Computed properties of Ni5PdAl2 (I4/mmm)

Ni5PdAl2 was built from Ni3Al (Pm-3m) by replacing 16.7% of the Ni by Pt in an ordered pattern, then replacing Pt by Pd.

Method
Our DFT code relaxed the cell in r2SCAN, with our DFT code's soft PAW datasets, plane waves to 500 eV, Gaussian smearing of 0.1 eV. A copy was also relaxed with the hybrid HSE06 (our DFT code) and PBEsol (our DFT code).

Computing times, on virtual CPUs of a shared AMD EPYC server
Method | k-points | One run
r2SCAN (our DFT code) | 11×11×11 | 2.4 min on 1 CPU
r2SCAN (VASP) | 11×11×11 | not given
PBEsol (our DFT code) | 11×11×11 | 1.8 min on 1 CPU
SCAN+rVV10 (VASP) | 11×11×11 | not given
r2SCAN (our DFT code, second run) | 11×11×11 | 1.8 min on 1 CPU
HSE06 (our DFT code) | 9×9×9 | 78 s on 16 CPUs
One run is the wall time to compute the 8-atom cell from scratch, at fixed geometry with those k-points, plus any analysis of its bands, orbitals and charges, which differs between methods.

r2SCAN tends to overstate a metal's moments. HSE06 tends to make a metal's bands too wide and its moments too large, so a GGA is often nearer to measurement. The density of states is a broadened average over interpolated bands, and can be 20% or more from the value at the Fermi level itself. The spins were started parallel, and another order may lie lower.

Structure
data_Ni5PdAl2
_symmetry_space_group_name_H-M 'I4/mmm'
_symmetry_Int_Tables_number 139
_cell_length_a 5.061
_cell_length_b 5.061
_cell_length_c 7.259
_cell_angle_alpha 90
_cell_angle_beta 90
_cell_angle_gamma 90
loop_
_atom_site_label
_atom_site_fract_x
_atom_site_fract_y
_atom_site_fract_z
Al1 0 0.5 0
Pd1 0 0 0.5
Ni1 0 0 0
Ni2 0.25 0.25 0.25

Stability
At 0 K, PBEsol finds no imaginary vibration at the zone centre.

Properties
Property | Method and value
Formation energy (eV/atom) | r2SCAN gives −0.420, PBEsol gives −0.444
Spin moment per atom (μB) | r2SCAN gives 0.22, HSE06 gives 0.30, PBEsol gives 0.17
Volume per atom (Å³) | r2SCAN gives 11.62, PBEsol gives 11.53
Density of states at E_F (states/eV per atom) | r2SCAN gives 0.57, HSE06 gives 0.22, PBEsol gives 0.88
Highest phonon at Γ (cm⁻¹) | PBEsol gives 360

It has no band gap in r2SCAN, and the states at the Fermi level are mainly Ni d. It has none in HSE06 either. The force field EAM disagrees on the volume per atom, giving 12.88 Å³.